Relaxed structures: Ti

Biaxial strain was applied to pure Ti in the (11-20) plane. Positive strain is tensile. The atoms and the rest of the lattice relaxed, so that the only stress is the imposed one.

Ti (P63/mmc), relaxed in r2SCAN-L (VASP):
{"group": "P6_3/mmc", "cell": {"a": 2.928, "c": 4.648}, "sites": [["Ti", "2c", "1/3", "2/3", 0.25]]}

Ti (P63/mmc), -0.5% biaxial strain in the (11-20) plane, relaxed in r2SCAN (VASP):
{"group": "Cmcm", "cell": {"a": 2.948, "b": 5.057, "c": 4.618}, "sites": [["Ti", "4c", 0, 0.3317, 0.75]]}

Ti (P63/mmc), -0.5% biaxial strain in the (11-20) plane, relaxed in PBEsol (VASP):
{"group": "Cmcm", "cell": {"a": 2.911, "b": 4.992, "c": 4.555}, "sites": [["Ti", "4c", 0, 0.3315, 0.75]]}

Ti (P63/mmc), -0.5% biaxial strain in the (11-20) plane, relaxed in r2SCAN-L (VASP):
{"group": "Cmcm", "cell": {"a": 2.943, "b": 5.047, "c": 4.625}, "sites": [["Ti", "4c", 0, 0.3316, 0.75]]}

Ti (P63/mmc), +0.5% biaxial strain in the (11-20) plane, relaxed in r2SCAN (VASP):
{"group": "Cmcm", "cell": {"a": 2.922, "b": 5.108, "c": 4.664}, "sites": [["Ti", "4c", 0, 0.3349, 0.25]]}

Ti (P63/mmc), +0.5% biaxial strain in the (11-20) plane, relaxed in PBEsol (VASP):
{"group": "Cmcm", "cell": {"a": 2.883, "b": 5.042, "c": 4.601}, "sites": [["Ti", "4c", 0, 0.3352, 0.25]]}

Ti (P63/mmc), +0.5% biaxial strain in the (11-20) plane, relaxed in r2SCAN-L (VASP):
{"group": "Cmcm", "cell": {"a": 2.915, "b": 5.098, "c": 4.671}, "sites": [["Ti", "4c", 0, 0.3356, 0.25]]}

Ti (P63/mmc), +1% biaxial strain in the (11-20) plane, relaxed in r2SCAN (VASP):
{"group": "Cmcm", "cell": {"a": 2.911, "b": 5.134, "c": 4.687}, "sites": [["Ti", "4c", 0, 0.3364, 0.25]]}

Ti (P63/mmc), +1% biaxial strain in the (11-20) plane, relaxed in PBEsol (VASP):
{"group": "Cmcm", "cell": {"a": 2.87, "b": 5.067, "c": 4.623}, "sites": [["Ti", "4c", 0, 0.3369, 0.25]]}

Ti (P63/mmc), +1% biaxial strain in the (11-20) plane, relaxed in r2SCAN-L (VASP):
{"group": "Cmcm", "cell": {"a": 2.903, "b": 5.123, "c": 4.694}, "sites": [["Ti", "4c", 0, 0.3372, 0.25]]}

Ti (P63/mmc), +1% biaxial strain in the (11-20) plane, other dimensions held, relaxed in r2SCAN (VASP):
{"group": "Cmcm", "cell": {"a": 2.935, "b": 5.134, "c": 4.687}, "sites": [["Ti", "4c", 0, 0.335, 0.25]]}

Ti (P63/mmc), +1% biaxial strain in the (11-20) plane, other dimensions held, relaxed in PBEsol (VASP):
{"group": "Cmcm", "cell": {"a": 2.896, "b": 5.067, "c": 4.623}, "sites": [["Ti", "4c", 0, 0.3352, 0.25]]}

Ti (P63/mmc), +1% biaxial strain in the (11-20) plane, other dimensions held, relaxed in r2SCAN-L (VASP):
{"group": "Cmcm", "cell": {"a": 2.928, "b": 5.123, "c": 4.694}, "sites": [["Ti", "4c", 0, 0.3356, 0.25]]}
